Relaxed structures: AsS

In AsS at 4.5 GPa, every S atom was replaced by O or Se. Each began in the structure of AsS, and the atoms and the lattice relaxed at 4.5 GPa within its symmetry.

AsS (Cmc21), at 4.5 GPa, relaxed in rev-vdW-DF2 (Quantum ESPRESSO) (doubtful: it relaxed to a cell whose proportions differ from the given one's by over 8%):
{"group": "Cmc2_1", "cell": {"a": 11.016, "b": 4.737, "c": 8.746}, "sites": [["As", "4a", 0, 0.0609, 0.0526], ["As", "8b", 0.1743, 0.4426, 0.9587], ["S", "4a", 0, 0.279, 0.3461], ["S", "8b", 0.1578, 0.2281, 0.6672]]}

AsO (Cmc21), at 4.5 GPa, relaxed in r2SCAN+D3(BJ) (VASP):
{"group": "Cmc2_1", "cell": {"a": 10.564, "b": 3.89, "c": 7.798}, "sites": [["As", "4a", 0, 0.0231, 0.5835], ["As", "8b", 0.1685, 0.3492, 0.9017], ["O", "4a", 0, 0.2969, 0.3988], ["O", "8b", 0.133, 0.272, 0.6824]]}

AsO (Cmc21), at 4.5 GPa, relaxed in rev-vdW-DF2 (Quantum ESPRESSO):
{"group": "Cmc2_1", "cell": {"a": 10.705, "b": 3.937, "c": 7.787}, "sites": [["As", "4a", 0, 0.0088, 0.5875], ["As", "8b", 0.1669, 0.3706, 0.9048], ["O", "4a", 0, 0.2858, 0.3934], ["O", "8b", 0.1349, 0.274, 0.68]]}

AsSe (Cmc21), at 4.5 GPa, relaxed in r2SCAN+D3(BJ) (VASP):
{"group": "Cmc2_1", "cell": {"a": 10.956, "b": 4.86, "c": 9.379}, "sites": [["As", "4a", 0, 0.0746, 0.0428], ["As", "8b", 0.175, 0.4346, 0.9655], ["Se", "4a", 0, 0.2657, 0.3454], ["Se", "8b", 0.1594, 0.2382, 0.6656]]}

AsSe (Cmc21), at 4.5 GPa, relaxed in rev-vdW-DF2 (Quantum ESPRESSO):
{"group": "Cmc2_1", "cell": {"a": 11.037, "b": 4.897, "c": 9.383}, "sites": [["As", "4a", 0, 0.0778, 0.0443], ["As", "8b", 0.1747, 0.436, 0.9623], ["Se", "4a", 0, 0.2664, 0.3425], ["Se", "8b", 0.1598, 0.2365, 0.6696]]}
